Monoclinic Au2CaSiSe2Te2 from first principles

Au2CaSiSe2Te2 was modelled from Ag2CdSiSe2Te2 (C2) by replacing Ag by Au, then replacing Cd by Ca.

Method
PBEsol: plane-wave DFT (our DFT code), gave the structure
PET-OMAD-S+D3(BJ): machine-learned potential, relaxed for itself
TASK: meta-GGA DFT (GPAW), at the PBEsol geometry

Computing times, on virtual CPUs of a shared AMD EPYC server
Method | k-points | One run
PBEsol (our DFT code) | 5×5×5 | 66 s on 1 CPU
TASK (GPAW) | 5×5×5 | not given
PET-OMAD-S+D3(BJ) | n/a | under 1 s on 1 CPU
One run is the wall time to compute the 8-atom cell from scratch, at fixed geometry with those k-points, plus any analysis of its bands, orbitals and charges, which differs between methods.

The cell's proportions changed by 42% as it relaxed. Spin-orbit coupling is left out of the properties listed below, though the crystal holds Te. TASK is a meta-GGA for band gaps, whose exchange depends strongly on the kinetic energy density, with LDA correlation.

Structure
The crystal is monoclinic (C2). Its primitive cell in extended XYZ format, in Å:
8
Lattice="5.3037 -3.3581 -1.081 5.3037 3.3581 -1.081 -2.8903 0 6.3764" pbc="T T T"
Si 3.859 -2.93 2.107
Se 5.612 -1.715 1.268
Se 2.105 -1.715 2.946
Au 1.069 -0.491 0.901
Au 6.648 -0.491 3.313
Ca 5.304 0.062 -1.081
Te 4.638 2.173 3.911
Te 3.079 2.173 0.303

Properties
Property | Method and value
Band gap (eV) | PBEsol gives 0.00, TASK gives 0.59
Formation energy (eV/atom) | PBEsol gives −0.472, PET-OMAD-S+D3(BJ) gives −0.427
Volume per atom (Å³) | PBEsol gives 25.77, PET-OMAD-S+D3(BJ) gives 24.41
Harmonic-mean electron mass (m_e) | TASK gives 0.334
Harmonic-mean hole mass (m_e) | TASK gives 0.31
Highest TO phonon at Γ (cm⁻¹) | PBEsol gives 398, PET-OMAD-S+D3(BJ) gives 410

It has no band gap in PBEsol. Local-orbital AM05 in the program SIESTA has no result, as its relaxation didn't settle in 14 steps. r2SCAN in our DFT code has no result, as it relaxes the parent to another structure.

Stability
At 0 K, PBEsol finds it unstable against strain.